Relaxed structures: Sn2HfGeN4

A uniaxial stress strained Sn2HfGeN4 along [010]. Positive strain is tensile. Indices refer to the conventional cell of the ordered crystal (Cm). The atoms and the rest of the lattice relaxed, so that the only stress is the imposed one.

Sn2HfGeN4 (Cm), relaxed in r2SCAN:
{"group": "Cm", "cell": {"a": 9.431, "b": 5.85, "c": 5.28, "beta": 122.33}, "sites": [["Ge", "2a", 0.1174, 0, 0.1108], ["Hf", "2a", 0.3844, 0.5, 0.3818], ["N", "2a", 0.1207, 0, 0.4601], ["N", "2a", 0.3962, 0.5, 0.7767], ["N", "4b", 0.2435, 0.2385, 0.0807], ["Sn", "2a", 0.1366, 0.5, 0.7082], ["Sn", "2a", 0.3578, 0, 0.901]]}

Sn2HfGeN4 (Cm), relaxed in r2SCAN+D3(BJ)-ATM:
{"group": "Cm", "cell": {"a": 9.399, "b": 5.827, "c": 5.27, "beta": 122.48}, "sites": [["Ge", "2a", 0.1174, 0, 0.111], ["Hf", "2a", 0.3846, 0.5, 0.3821], ["N", "2a", 0.1218, 0, 0.4615], ["N", "2a", 0.3951, 0.5, 0.7765], ["N", "4b", 0.2433, 0.2386, 0.0798], ["Sn", "2a", 0.1352, 0.5, 0.7062], ["Sn", "2a", 0.3594, 0, 0.9032]]}

Sn2HfGeN4 (Cm), +1% uniaxial strain along [010], relaxed in r2SCAN:
{"group": "Cm", "cell": {"a": 9.413, "b": 5.908, "c": 5.27, "beta": 122.26}, "sites": [["Ge", "2a", 0.1178, 0, 0.111], ["Hf", "2a", 0.3837, 0.5, 0.3807], ["N", "2a", 0.1203, 0, 0.4602], ["N", "2a", 0.3965, 0.5, 0.7769], ["N", "4b", 0.2437, 0.2382, 0.0812], ["Sn", "2a", 0.1367, 0.5, 0.708], ["Sn", "2a", 0.3574, 0, 0.9007]]}

Sn2HfGeN4 (Cm), +1% uniaxial strain along [010], relaxed in PBEsol:
{"group": "Cm", "cell": {"a": 9.383, "b": 5.869, "c": 5.274, "beta": 122.72}, "sites": [["Ge", "2a", 0.1177, 0, 0.1115], ["Hf", "2a", 0.3837, 0.5, 0.381], ["N", "2a", 0.1217, 0, 0.4629], ["N", "2a", 0.3937, 0.5, 0.7745], ["N", "4b", 0.2441, 0.2385, 0.0814], ["Sn", "2a", 0.1336, 0.5, 0.7021], ["Sn", "2a", 0.3614, 0, 0.9052]]}

Sn2HfGeN4 (Cm), +2% uniaxial strain along [010], relaxed in r2SCAN:
{"group": "Cm", "cell": {"a": 9.394, "b": 5.966, "c": 5.26, "beta": 122.21}, "sites": [["Ge", "2a", 0.1183, 0, 0.1113], ["Hf", "2a", 0.3829, 0.5, 0.3795], ["N", "2a", 0.12, 0, 0.4603], ["N", "2a", 0.3968, 0.5, 0.777], ["N", "4b", 0.244, 0.2377, 0.0818], ["Sn", "2a", 0.1369, 0.5, 0.7076], ["Sn", "2a", 0.3571, 0, 0.9007]]}

Sn2HfGeN4 (Cm), +2% uniaxial strain along [010], relaxed in PBEsol:
{"group": "Cm", "cell": {"a": 9.363, "b": 5.927, "c": 5.264, "beta": 122.67}, "sites": [["Ge", "2a", 0.1181, 0, 0.1117], ["Hf", "2a", 0.3829, 0.5, 0.3797], ["N", "2a", 0.1214, 0, 0.463], ["N", "2a", 0.3941, 0.5, 0.7746], ["N", "4b", 0.2444, 0.2381, 0.082], ["Sn", "2a", 0.1336, 0.5, 0.7018], ["Sn", "2a", 0.3611, 0, 0.9052]]}

Sn2HfGeN4 (Cm), +3% uniaxial strain along [010], relaxed in r2SCAN:
{"group": "Cm", "cell": {"a": 9.376, "b": 6.025, "c": 5.251, "beta": 122.17}, "sites": [["Ge", "2a", 0.1187, 0, 0.1115], ["Hf", "2a", 0.3821, 0.5, 0.3783], ["N", "2a", 0.1197, 0, 0.4605], ["N", "2a", 0.3971, 0.5, 0.7771], ["N", "4b", 0.2443, 0.2373, 0.0824], ["Sn", "2a", 0.1369, 0.5, 0.707], ["Sn", "2a", 0.3568, 0, 0.9007]]}

Sn2HfGeN4 (Cm), +3% uniaxial strain along [010], relaxed in PBEsol:
{"group": "Cm", "cell": {"a": 9.343, "b": 5.985, "c": 5.254, "beta": 122.63}, "sites": [["Ge", "2a", 0.1186, 0, 0.112], ["Hf", "2a", 0.3821, 0.5, 0.3784], ["N", "2a", 0.1211, 0, 0.4632], ["N", "2a", 0.3943, 0.5, 0.7746], ["N", "4b", 0.2447, 0.2377, 0.0826], ["Sn", "2a", 0.1337, 0.5, 0.7012], ["Sn", "2a", 0.3608, 0, 0.9053]]}

Sn2HfGeN4 (Cm), +3% uniaxial strain along [010], relaxed in r2SCAN+D3(BJ)-ATM:
{"group": "Cm", "cell": {"a": 9.342, "b": 6.002, "c": 5.24, "beta": 122.31}, "sites": [["Ge", "2a", 0.1187, 0, 0.1117], ["Hf", "2a", 0.3822, 0.5, 0.3785], ["N", "2a", 0.1207, 0, 0.4619], ["N", "2a", 0.3961, 0.5, 0.7769], ["N", "4b", 0.2441, 0.2374, 0.0815], ["Sn", "2a", 0.1355, 0.5, 0.7051], ["Sn", "2a", 0.3585, 0, 0.9029]]}

Sn2HfGeN4 (Cm), +3% uniaxial strain along [010], other dimensions held, relaxed in r2SCAN:
{"group": "Cm", "cell": {"a": 9.431, "b": 6.025, "c": 5.28, "beta": 122.33}, "sites": [["Ge", "2a", 0.1185, 0, 0.1114], ["Hf", "2a", 0.3825, 0.5, 0.3788], ["N", "2a", 0.1187, 0, 0.4584], ["N", "2a", 0.3976, 0.5, 0.7763], ["N", "4b", 0.2444, 0.2374, 0.0832], ["Sn", "2a", 0.1383, 0.5, 0.7088], ["Sn", "2a", 0.3554, 0, 0.8998]]}

Sn2HfGeN4 (Cm), +3% uniaxial strain along [010], other dimensions held, relaxed in PBEsol:
{"group": "Cm", "cell": {"a": 9.403, "b": 5.985, "c": 5.284, "beta": 122.79}, "sites": [["Ge", "2a", 0.1184, 0, 0.1118], ["Hf", "2a", 0.3825, 0.5, 0.3789], ["N", "2a", 0.1201, 0, 0.4611], ["N", "2a", 0.3949, 0.5, 0.7738], ["N", "4b", 0.2448, 0.2377, 0.0835], ["Sn", "2a", 0.1351, 0.5, 0.7031], ["Sn", "2a", 0.3593, 0, 0.9042]]}
